Relaxed structures: Ti8Si2C3N3

The amount of Sn in Ti8Si2C3N3 was varied, by putting it in place of one Si atom in cells of 48 and 32 atoms. In each cell the atoms and the lattice relaxed.

Ti8Si2C3N3 (P-3m1), relaxed in HSEsol:
{"group": "P-3m1", "cell": {"a": 2.991, "c": 22.331}, "sites": [["C", "1a", 0, 0, 0], ["C", "2d", "1/3", "2/3", 0.8874], ["N", "1b", 0, 0, 0.5], ["N", "2d", "1/3", "2/3", 0.6074], ["Si", "2d", "1/3", "2/3", 0.2517], ["Ti", "2c", 0, 0, 0.162], ["Ti", "2c", 0, 0, 0.3419], ["Ti", "2d", "1/3", "2/3", 0.054], ["Ti", "2d", "1/3", "2/3", 0.4448]]}

Sn substituting for Si in Ti8Si2C3N3 (P-3m1), 16.7% Sn, relaxed in r2SCAN:
{"group": "P31m", "cell": {"a": 5.259, "c": 22.76}, "sites": [["C", "1a", 0, 0, 0.1141], ["C", "2b", "1/3", "2/3", 0.1141], ["C", "3c", 0, 0.3322, 0.8907], ["C", "3c", 0, 0.6666, 0.0025], ["N", "1a", 0, 0, 0.3908], ["N", "2b", "1/3", "2/3", 0.3908], ["N", "3c", 0, 0.3311, 0.6043], ["N", "3c", 0, 0.6666, 0.4975], ["Si", "2b", "1/3", "2/3", 0.7481], ["Si", "3c", 0, 0.3332, 0.2517], ["Sn", "1a", 0, 0, 0.7483], ["Ti", "1a", 0, 0, 0.5526], ["Ti", "1a", 0, 0, 0.9489], ["Ti", "2b", "1/3", "2/3", 0.5518], ["Ti", "2b", "1/3", "2/3", 0.9491], ["Ti", "3c", 0, 0.333, 0.4429], ["Ti", "3c", 0, 0.3332, 0.0561], ["Ti", "3c", 0, 0.6588, 0.6541], ["Ti", "3c", 0, 0.6608, 0.8422], ["Ti", "3c", 0, 0.6666, 0.1632], ["Ti", "3c", 0, 0.6667, 0.3406]]}

Sn substituting for Si in Ti8Si2C3N3 (P-3m1), 16.7% Sn, relaxed in PBEsol:
{"group": "P31m", "cell": {"a": 5.219, "c": 22.632}, "sites": [["C", "1a", 0, 0, 0.1136], ["C", "2b", "1/3", "2/3", 0.1137], ["C", "3c", 0, 0.3321, 0.8911], ["C", "3c", 0, 0.6666, 0.0024], ["N", "1a", 0, 0, 0.3907], ["N", "2b", "1/3", "2/3", 0.3907], ["N", "3c", 0, 0.3311, 0.6045], ["N", "3c", 0, 0.6666, 0.4975], ["Si", "2b", "1/3", "2/3", 0.7484], ["Si", "3c", 0, 0.3332, 0.2515], ["Sn", "1a", 0, 0, 0.7484], ["Ti", "1a", 0, 0, 0.5524], ["Ti", "1a", 0, 0, 0.9489], ["Ti", "2b", "1/3", "2/3", 0.5519], ["Ti", "2b", "1/3", "2/3", 0.9491], ["Ti", "3c", 0, 0.3331, 0.443], ["Ti", "3c", 0, 0.3333, 0.056], ["Ti", "3c", 0, 0.6596, 0.6539], ["Ti", "3c", 0, 0.661, 0.8424], ["Ti", "3c", 0, 0.6666, 0.1629], ["Ti", "3c", 0, 0.6667, 0.341]]}

Sn substituting for Si in Ti8Si2C3N3 (P-3m1), 16.7% Sn, relaxed in HSE06:
{"group": "P31m", "cell": {"a": 5.228, "c": 22.654}, "sites": [["C", "1a", 0, 0, 0.114], ["C", "2b", "1/3", "2/3", 0.114], ["C", "3c", 0, 0.3323, 0.8908], ["C", "3c", 0, 0.6666, 0.0025], ["N", "1a", 0, 0, 0.391], ["N", "2b", "1/3", "2/3", 0.391], ["N", "3c", 0, 0.3313, 0.604], ["N", "3c", 0, 0.6667, 0.4975], ["Si", "2b", "1/3", "2/3", 0.7482], ["Si", "3c", 0, 0.3332, 0.2516], ["Sn", "1a", 0, 0, 0.7484], ["Ti", "1a", 0, 0, 0.5529], ["Ti", "1a", 0, 0, 0.9489], ["Ti", "2b", "1/3", "2/3", 0.552], ["Ti", "2b", "1/3", "2/3", 0.9492], ["Ti", "3c", 0, 0.3327, 0.4427], ["Ti", "3c", 0, 0.3332, 0.056], ["Ti", "3c", 0, 0.659, 0.6539], ["Ti", "3c", 0, 0.661, 0.8424], ["Ti", "3c", 0, 0.6666, 0.163], ["Ti", "3c", 0, 0.6667, 0.3409]]}

Sn substituting for Si in Ti8Si2C3N3 (P-3m1), 25% Sn, relaxed in r2SCAN:
32
Lattice="3.0424 0 0 -1.5212 2.6348 0 0 0 45.6467" pbc="T T T"
Ti 0 1.757 0.973
C 1.521 0.878 2.314
Ti 0 0 3.393
Sn 0 1.757 5.746
Ti 0 0 8.093
N 1.521 0.878 9.214
Ti 0 1.757 10.401
N 0 0 11.645
Ti 1.521 0.878 12.887
N 0 1.757 14.069
Ti 0 0 15.21
Si 1.521 0.878 17.235
Ti 0 0 19.253
C 0 1.757 20.364
Ti 1.521 0.878 21.686
C 0 0 22.903
Ti 0 1.757 24.12
C 1.521 0.878 25.442
Ti 0 0 26.554
Si 0 1.757 28.572
Ti 0 0 30.595
N 1.521 0.878 31.734
Ti 0 1.757 32.919
N 0 0 34.158
Ti 1.521 0.878 35.398
N 0 1.757 36.583
Ti 0 0 37.722
Si 1.521 0.878 39.744
Ti 0 0 41.762
C 0 1.757 42.873
Ti 1.521 0.878 44.195
C 0 0 45.413

Sn substituting for Si in Ti8Si2C3N3 (P-3m1), 25% Sn, relaxed in PBEsol:
32
Lattice="3.0195 0 0 -1.5097 2.615 0 0 0 45.3743" pbc="T T T"
Ti 0 1.743 0.972
C 1.51 0.872 2.294
Ti 0 0 3.374
Sn 0 1.743 5.708
Ti 0 0 8.046
N 1.51 0.872 9.151
Ti 0 1.743 10.337
N 0 0 11.571
Ti 1.51 0.872 12.804
N 0 1.743 13.984
Ti 0 0 15.109
Si 1.51 0.872 17.134
Ti 0 0 19.14
C 0 1.743 20.25
Ti 1.51 0.872 21.556
C 0 0 22.765
Ti 0 1.743 23.974
C 1.51 0.872 25.279
Ti 0 0 26.39
Si 0 1.743 28.396
Ti 0 0 30.42
N 1.51 0.872 31.543
Ti 0 1.743 32.725
N 0 0 33.956
Ti 1.51 0.872 35.188
N 0 1.743 36.369
Ti 0 0 37.492
Si 1.51 0.872 39.515
Ti 0 0 41.521
C 0 1.743 42.631
Ti 1.51 0.872 43.936
C 0 0 45.145

Sn substituting for Si in Ti8Si2C3N3 (P-3m1), 25% Sn, relaxed in HSE06:
32
Lattice="3.0246 0 0 -1.5123 2.6194 0 0 0 45.4289" pbc="T T T"
Ti 0 1.746 0.967
C 1.512 0.873 2.302
Ti 0 0 3.374
Sn 0 1.746 5.718
Ti 0 0 8.055
N 1.512 0.873 9.177
Ti 0 1.746 10.344
N 0 0 11.591
Ti 1.512 0.873 12.83
N 0 1.746 13.995
Ti 0 0 15.132
Si 1.512 0.873 17.153
Ti 0 0 19.166
C 0 1.746 20.269
Ti 1.512 0.873 21.586
C 0 0 22.794
Ti 0 1.746 24.003
C 1.512 0.873 25.32
Ti 0 0 26.423
Si 0 1.746 28.435
Ti 0 0 30.453
N 1.512 0.873 31.588
Ti 0 1.746 32.759
N 0 0 33.995
Ti 1.512 0.873 35.232
N 0 1.746 36.403
Ti 0 0 37.536
Si 1.512 0.873 39.556
Ti 0 0 41.569
C 0 1.746 42.671
Ti 1.512 0.873 43.987
C 0 0 45.197

Sn substituting for Si in Ti8Si2C3N3 (P-3m1), 25% Sn, relaxed in HSEsol:
32
Lattice="3.0047 0 0 -1.5024 2.6021 0 0 0 45.1463" pbc="T T T"
Ti 0 1.735 0.969
C 1.502 0.867 2.293
Ti 0 0 3.363
Sn 0 1.735 5.682
Ti 0 0 7.999
N 1.502 0.867 9.113
Ti 0 1.735 10.273
N 0 0 11.511
Ti 1.502 0.867 12.743
N 0 1.735 13.901
Ti 0 0 15.03
Si 1.502 0.867 17.041
Ti 0 0 19.041
C 0 1.735 20.141
Ti 1.502 0.867 21.448
C 0 0 22.65
Ti 0 1.735 23.853
C 1.502 0.867 25.159
Ti 0 0 26.26
Si 0 1.735 28.258
Ti 0 0 30.267
N 1.502 0.867 31.394
Ti 0 1.735 32.557
N 0 0 33.786
Ti 1.502 0.867 35.015
N 0 1.735 36.179
Ti 0 0 37.304
Si 1.502 0.867 39.314
Ti 0 0 41.314
C 0 1.735 42.413
Ti 1.502 0.867 43.719
C 0 0 44.923
